Relaxed structures: HfSe2

In strained HfSe2, one Se atom in 18 was replaced by P, Br or Sb. All runs used one cell of 27 atoms, in which the atoms and the lattice normal to the strained plane relaxed.

P substituting for Se in HfSe2 (P-3m1), under -3% of biaxial strain in the (0001) plane, 1 in 18, relaxed in PBE+D3(BJ) (VASP):
{"group": "R3m", "cell": {"a": 10.813, "c": 18.306}, "sites": [["Hf", "9b", 0.1081, 0.2162, 0.5578], ["Hf", "9b", 0.1103, 0.5552, 0.8892], ["Hf", "9b", 0.1109, 0.2218, 0.8882], ["P", "3a", 0, 0, 0.6398], ["Se", "3a", 0, 0, 0.3116], ["Se", "3a", 0, 0, 0.9778], ["Se", "9b", 0.2213, 0.4427, 0.1327], ["Se", "9b", 0.2218, 0.4435, 0.4661], ["Se", "9b", 0.222, 0.111, 0.1331], ["Se", "18c", 0.0005, 0.3334, 0.9783]]}

Br substituting for Se in HfSe2 (P-3m1), under -3% of biaxial strain in the (0001) plane, 1 in 18, relaxed in PBE+D3(BJ) (VASP):
{"group": "R3m", "cell": {"a": 10.813, "c": 18.528}, "sites": [["Br", "3a", 0, 0, 0.6449], ["Hf", "9b", 0.1026, 0.5513, 0.219], ["Hf", "9b", 0.1105, 0.5552, 0.5577], ["Hf", "9b", 0.1108, 0.2216, 0.2218], ["Se", "3a", 0, 0, 0.3104], ["Se", "3a", 0, 0, 0.9787], ["Se", "9b", 0.2193, 0.1097, 0.8003], ["Se", "9b", 0.2206, 0.1103, 0.4676], ["Se", "9b", 0.2216, 0.4433, 0.8008], ["Se", "18c", 0.0002, 0.3315, 0.644]]}

Sb substituting for Se in HfSe2 (P-3m1), under -3% of biaxial strain in the (0001) plane, 1 in 18, relaxed in PBE+D3(BJ) (VASP):
{"group": "R3m", "cell": {"a": 10.813, "c": 18.388}, "sites": [["Hf", "9b", 0.1088, 0.5544, 0.2193], ["Hf", "9b", 0.1106, 0.5553, 0.5567], ["Hf", "9b", 0.1108, 0.2215, 0.2216], ["Sb", "3a", 0, 0, 0.6609], ["Se", "3a", 0, 0, 0.3106], ["Se", "3a", 0, 0, 0.9779], ["Se", "9b", 0.2197, 0.1098, 0.7991], ["Se", "9b", 0.2217, 0.4433, 0.7996], ["Se", "9b", 0.2219, 0.4438, 0.1323], ["Se", "18c", 0.0016, 0.3341, 0.3108]]}
